Relaxed structures: CdGa2Se4

In CdGa2Se4, every Cd atom was replaced by Ca, Zn or Hg. Each began in the structure of CdGa2Se4, and the atoms and the lattice relaxed within its symmetry.

CdGa2Se4 (I-4), relaxed in r2SCAN (VASP):
{"group": "I-4", "cell": {"a": 5.814, "c": 10.808}, "sites": [["Cd", "2a", 0, 0, 0], ["Ga", "2b", 0, 0, 0.5], ["Ga", "2d", 0, 0.5, 0.75], ["Se", "8g", 0.2275, 0.7633, 0.3621]]}

CaGa2Se4 (I-4), relaxed in PBE (GPAW):
{"group": "I-4", "cell": {"a": 6.614, "c": 8.923}, "sites": [["Ca", "2a", 0, 0, 0], ["Ga", "2b", 0, 0, 0.5], ["Ga", "2d", 0, 0.5, 0.75], ["Se", "8g", 0.2096, 0.2257, 0.6508]]}

CaGa2Se4 (I-4), relaxed in LDA (CP2K):
{"group": "I-4", "cell": {"a": 6.528, "c": 8.094}, "sites": [["Ca", "2a", 0, 0, 0], ["Ga", "2b", 0, 0, 0.5], ["Ga", "2d", 0, 0.5, 0.75], ["Se", "8g", 0.2124, 0.2177, 0.6632]]}

HgGa2Se4 (I-4), relaxed in LDA (CP2K):
{"group": "I-4", "cell": {"a": 5.66, "c": 10.747}, "sites": [["Ga", "2b", 0, 0, 0.5], ["Ga", "2d", 0, 0.5, 0.75], ["Hg", "2a", 0, 0, 0], ["Se", "8g", 0.2183, 0.7528, 0.3582]]}

ZnGa2Se4 (I-4), held on the lattice of CdGa2Se4, relaxed in r2SCAN (VASP):
{"group": "I-4", "cell": {"a": 5.814, "c": 10.808}, "sites": [["Ga", "2b", 0, 0, 0.5], ["Ga", "2d", 0, 0.5, 0.75], ["Se", "8g", 0.2444, 0.7535, 0.3701], ["Zn", "2a", 0, 0, 0]]}

ZnGa2Se4 (I-4), held on the lattice of CdGa2Se4, relaxed in PBE (GPAW):
{"group": "I-4", "cell": {"a": 5.863, "c": 11.012}, "sites": [["Ga", "2b", 0, 0, 0.5], ["Ga", "2d", 0, 0.5, 0.75], ["Se", "8g", 0.2434, 0.7507, 0.3698], ["Zn", "2a", 0, 0, 0]]}

ZnGa2Se4 (I-4), held on the lattice of CdGa2Se4, relaxed in LDA (CP2K):
{"group": "I-4", "cell": {"a": 5.66, "c": 10.731}, "sites": [["Ga", "2b", 0, 0, 0.5], ["Ga", "2d", 0, 0.5, 0.75], ["Se", "8g", 0.2379, 0.7433, 0.3673], ["Zn", "2a", 0, 0, 0]]}
